Relaxed structures: YZr4Ru5

In YZr4Ru5, one Y atom in 4 was replaced by Sc or Hf. All runs used one cell of 40 atoms, in which the atoms and the lattice relaxed.

YZr4Ru5 (P4/mmm), relaxed in r2SCAN+D3(BJ):
{"group": "P4/mmm", "cell": {"a": 3.264, "c": 16.461}, "sites": [["Ru", "1d", 0.5, 0.5, 0.5], ["Ru", "2h", 0.5, 0.5, 0.1124], ["Ru", "2h", 0.5, 0.5, 0.3051], ["Y", "1a", 0, 0, 0], ["Zr", "2g", 0, 0, 0.2029], ["Zr", "2g", 0, 0, 0.4012]]}

Sc substituting for Y in YZr4Ru5 (P4/mmm), 1 in 4, relaxed in r2SCAN:
{"group": "I4/mmm", "cell": {"a": 6.547, "c": 32.923}, "sites": [["Ru", "8f", 0.25, 0.25, 0.25], ["Ru", "16m", 0.2473, 0.2473, 0.055], ["Ru", "16m", 0.2498, 0.2498, 0.348], ["Sc", "2a", 0, 0, 0], ["Y", "2b", 0, 0, 0.5], ["Y", "4c", 0, 0.5, 0], ["Zr", "4e", 0, 0, 0.1], ["Zr", "4e", 0, 0, 0.2001], ["Zr", "4e", 0, 0, 0.2996], ["Zr", "4e", 0, 0, 0.3991], ["Zr", "8g", 0, 0.5, 0.1008], ["Zr", "8g", 0, 0.5, 0.2003]]}

Sc substituting for Y in YZr4Ru5 (P4/mmm), 1 in 4, relaxed in PBEsol:
{"group": "I4/mmm", "cell": {"a": 6.486, "c": 32.63}, "sites": [["Ru", "8f", 0.25, 0.25, 0.25], ["Ru", "16m", 0.2474, 0.2474, 0.0546], ["Ru", "16m", 0.2498, 0.2498, 0.3483], ["Sc", "2a", 0, 0, 0], ["Y", "2b", 0, 0, 0.5], ["Y", "4c", 0, 0.5, 0], ["Zr", "4e", 0, 0, 0.1001], ["Zr", "4e", 0, 0, 0.2002], ["Zr", "4e", 0, 0, 0.2995], ["Zr", "4e", 0, 0, 0.399], ["Zr", "8g", 0, 0.5, 0.1009], ["Zr", "8g", 0, 0.5, 0.2004]]}

Sc substituting for Y in YZr4Ru5 (P4/mmm), 1 in 4, relaxed in r2SCAN+D3(BJ):
{"group": "I4/mmm", "cell": {"a": 6.515, "c": 32.756}, "sites": [["Ru", "8f", 0.25, 0.25, 0.25], ["Ru", "16m", 0.2473, 0.2473, 0.0547], ["Ru", "16m", 0.2498, 0.2498, 0.3481], ["Sc", "2a", 0, 0, 0], ["Y", "2b", 0, 0, 0.5], ["Y", "4c", 0, 0.5, 0], ["Zr", "4e", 0, 0, 0.1], ["Zr", "4e", 0, 0, 0.2001], ["Zr", "4e", 0, 0, 0.2996], ["Zr", "4e", 0, 0, 0.3991], ["Zr", "8g", 0, 0.5, 0.1008], ["Zr", "8g", 0, 0.5, 0.2003]]}

Hf substituting for Y in YZr4Ru5 (P4/mmm), 1 in 4, relaxed in r2SCAN:
{"group": "I4/mmm", "cell": {"a": 6.549, "c": 32.878}, "sites": [["Hf", "2a", 0, 0, 0], ["Ru", "8f", 0.25, 0.25, 0.25], ["Ru", "16m", 0.2451, 0.2451, 0.054], ["Ru", "16m", 0.2496, 0.2496, 0.3484], ["Y", "2b", 0, 0, 0.5], ["Y", "4c", 0, 0.5, 0], ["Zr", "4e", 0, 0, 0.1005], ["Zr", "4e", 0, 0, 0.2003], ["Zr", "4e", 0, 0, 0.2996], ["Zr", "4e", 0, 0, 0.3991], ["Zr", "8g", 0, 0.5, 0.1008], ["Zr", "8g", 0, 0.5, 0.2003]]}

Hf substituting for Y in YZr4Ru5 (P4/mmm), 1 in 4, relaxed in PBEsol:
{"group": "I4/mmm", "cell": {"a": 6.491, "c": 32.588}, "sites": [["Hf", "2a", 0, 0, 0], ["Ru", "8f", 0.25, 0.25, 0.25], ["Ru", "16m", 0.2453, 0.2453, 0.0538], ["Ru", "16m", 0.2496, 0.2496, 0.3486], ["Y", "2b", 0, 0, 0.5], ["Y", "4c", 0, 0.5, 0], ["Zr", "4e", 0, 0, 0.1007], ["Zr", "4e", 0, 0, 0.2003], ["Zr", "4e", 0, 0, 0.2995], ["Zr", "4e", 0, 0, 0.399], ["Zr", "8g", 0, 0.5, 0.1009], ["Zr", "8g", 0, 0.5, 0.2004]]}

Hf substituting for Y in YZr4Ru5 (P4/mmm), 1 in 4, relaxed in r2SCAN+D3(BJ):
{"group": "I4/mmm", "cell": {"a": 6.519, "c": 32.718}, "sites": [["Hf", "2a", 0, 0, 0], ["Ru", "8f", 0.25, 0.25, 0.25], ["Ru", "16m", 0.2452, 0.2452, 0.0539], ["Ru", "16m", 0.2496, 0.2496, 0.3485], ["Y", "2b", 0, 0, 0.5], ["Y", "4c", 0, 0.5, 0], ["Zr", "4e", 0, 0, 0.1006], ["Zr", "4e", 0, 0, 0.2003], ["Zr", "4e", 0, 0, 0.2996], ["Zr", "4e", 0, 0, 0.3991], ["Zr", "8g", 0, 0.5, 0.1008], ["Zr", "8g", 0, 0.5, 0.2003]]}
